Relaxed structures: ScZrW4

In ScZrW4, every Zr atom was replaced by Ti, Nb or Hf. Each began in the structure of ScZrW4, and the atoms and the lattice relaxed within its symmetry.

ScZrW4 (F-43m), relaxed in r2SCAN (our DFT code):
{"group": "F-43m", "cell": {"a": 7.614}, "sites": [["Sc", "4a", 0, 0, 0], ["W", "16e", 0.1253, 0.1253, 0.6253], ["Zr", "4c", 0.25, 0.25, 0.25]]}

ScZrW4 (F-43m), relaxed in PBEsol (our DFT code):
{"group": "F-43m", "cell": {"a": 7.564}, "sites": [["Sc", "4a", 0, 0, 0], ["W", "16e", 0.1252, 0.1252, 0.6252], ["Zr", "4c", 0.25, 0.25, 0.25]]}

ScZrW4 (F-43m), relaxed in LDA (Quantum ESPRESSO):
{"group": "F-43m", "cell": {"a": 7.509}, "sites": [["Sc", "4a", 0, 0, 0], ["W", "16e", 0.1252, 0.1252, 0.6252], ["Zr", "4c", 0.25, 0.25, 0.25]]}

ScZrW4 (F-43m), relaxed in SCAN (VASP):
{"group": "F-43m", "cell": {"a": 7.569}, "sites": [["Sc", "4a", 0, 0, 0], ["W", "16e", 0.1253, 0.1253, 0.6253], ["Zr", "4c", 0.25, 0.25, 0.25]]}

ScZrW4 (F-43m), relaxed in mBEEF (VASP):
{"group": "F-43m", "cell": {"a": 7.548}, "sites": [["Sc", "4a", 0, 0, 0], ["W", "16e", 0.1252, 0.1252, 0.6252], ["Zr", "4c", 0.25, 0.25, 0.25]]}

ScTiW4 (F-43m), relaxed in PBEsol (our DFT code):
{"group": "F-43m", "cell": {"a": 7.476}, "sites": [["Sc", "4a", 0, 0, 0], ["Ti", "4c", 0.25, 0.25, 0.25], ["W", "16e", 0.1251, 0.1251, 0.6251]]}

ScTiW4 (F-43m), relaxed in LDA (Quantum ESPRESSO):
{"group": "F-43m", "cell": {"a": 7.421}, "sites": [["Sc", "4a", 0, 0, 0], ["Ti", "4c", 0.25, 0.25, 0.25], ["W", "16e", 0.1251, 0.1251, 0.6251]]}

ScTiW4 (F-43m), relaxed in SCAN (VASP):
{"group": "F-43m", "cell": {"a": 7.474}, "sites": [["Sc", "4a", 0, 0, 0], ["Ti", "4c", 0.25, 0.25, 0.25], ["W", "16e", 0.1252, 0.1252, 0.6252]]}

ScTiW4 (F-43m), relaxed in mBEEF (VASP):
{"group": "F-43m", "cell": {"a": 7.454}, "sites": [["Sc", "4a", 0, 0, 0], ["Ti", "4c", 0.25, 0.25, 0.25], ["W", "16e", 0.1251, 0.1251, 0.6251]]}

ScNbW4 (F-43m), relaxed in r2SCAN (our DFT code):
{"group": "F-43m", "cell": {"a": 7.533}, "sites": [["Nb", "4c", 0.25, 0.25, 0.25], ["Sc", "4a", 0, 0, 0], ["W", "16e", 0.1251, 0.1251, 0.6251]]}

ScNbW4 (F-43m), relaxed in PBEsol (our DFT code):
{"group": "F-43m", "cell": {"a": 7.487}, "sites": [["Nb", "4c", 0.25, 0.25, 0.25], ["Sc", "4a", 0, 0, 0], ["W", "16e", 0.125, 0.125, 0.625]]}

ScNbW4 (F-43m), relaxed in LDA (Quantum ESPRESSO):
{"group": "F-43m", "cell": {"a": 7.434}, "sites": [["Nb", "4c", 0.25, 0.25, 0.25], ["Sc", "4a", 0, 0, 0], ["W", "16e", 0.125, 0.125, 0.625]]}

ScNbW4 (F-43m), relaxed in SCAN (VASP):
{"group": "F-43m", "cell": {"a": 7.488}, "sites": [["Nb", "4c", 0.25, 0.25, 0.25], ["Sc", "4a", 0, 0, 0], ["W", "16e", 0.125, 0.125, 0.625]]}

ScNbW4 (F-43m), relaxed in mBEEF (VASP):
{"group": "F-43m", "cell": {"a": 7.464}, "sites": [["Nb", "4c", 0.25, 0.25, 0.25], ["Sc", "4a", 0, 0, 0], ["W", "16e", 0.125, 0.125, 0.625]]}

ScHfW4 (F-43m), relaxed in PBEsol (our DFT code):
{"group": "F-43m", "cell": {"a": 7.545}, "sites": [["Hf", "4c", 0.25, 0.25, 0.25], ["Sc", "4a", 0, 0, 0], ["W", "16e", 0.1252, 0.1252, 0.6252]]}

ScHfW4 (F-43m), relaxed in LDA (Quantum ESPRESSO):
{"group": "F-43m", "cell": {"a": 7.489}, "sites": [["Hf", "4c", 0.25, 0.25, 0.25], ["Sc", "4a", 0, 0, 0], ["W", "16e", 0.1252, 0.1252, 0.6252]]}

ScHfW4 (F-43m), relaxed in SCAN (VASP):
{"group": "F-43m", "cell": {"a": 7.539}, "sites": [["Hf", "4c", 0.25, 0.25, 0.25], ["Sc", "4a", 0, 0, 0], ["W", "16e", 0.1252, 0.1252, 0.6252]]}

ScHfW4 (F-43m), relaxed in mBEEF (VASP):
{"group": "F-43m", "cell": {"a": 7.519}, "sites": [["Hf", "4c", 0.25, 0.25, 0.25], ["Sc", "4a", 0, 0, 0], ["W", "16e", 0.1252, 0.1252, 0.6252]]}

ScNbW4 (F-43m), held on the lattice of ScZrW4, relaxed in r2SCAN (our DFT code):
{"group": "F-43m", "cell": {"a": 7.614}, "sites": [["Nb", "4c", 0.25, 0.25, 0.25], ["Sc", "4a", 0, 0, 0], ["W", "16e", 0.1252, 0.1252, 0.6252]]}

ScNbW4 (F-43m), held on the lattice of ScZrW4, relaxed in PBEsol (our DFT code):
{"group": "F-43m", "cell": {"a": 7.564}, "sites": [["Nb", "4c", 0.25, 0.25, 0.25], ["Sc", "4a", 0, 0, 0], ["W", "16e", 0.1251, 0.1251, 0.6251]]}

ScNbW4 (F-43m), held on the lattice of ScZrW4, relaxed in LDA (Quantum ESPRESSO):
{"group": "F-43m", "cell": {"a": 7.509}, "sites": [["Nb", "4c", 0.25, 0.25, 0.25], ["Sc", "4a", 0, 0, 0], ["W", "16e", 0.125, 0.125, 0.625]]}

ScNbW4 (F-43m), held on the lattice of ScZrW4, relaxed in SCAN (VASP):
{"group": "F-43m", "cell": {"a": 7.569}, "sites": [["Nb", "4c", 0.25, 0.25, 0.25], ["Sc", "4a", 0, 0, 0], ["W", "16e", 0.1251, 0.1251, 0.6251]]}

ScNbW4 (F-43m), held on the lattice of ScZrW4, relaxed in mBEEF (VASP):
{"group": "F-43m", "cell": {"a": 7.547}, "sites": [["Nb", "4c", 0.25, 0.25, 0.25], ["Sc", "4a", 0, 0, 0], ["W", "16e", 0.125, 0.125, 0.625]]}
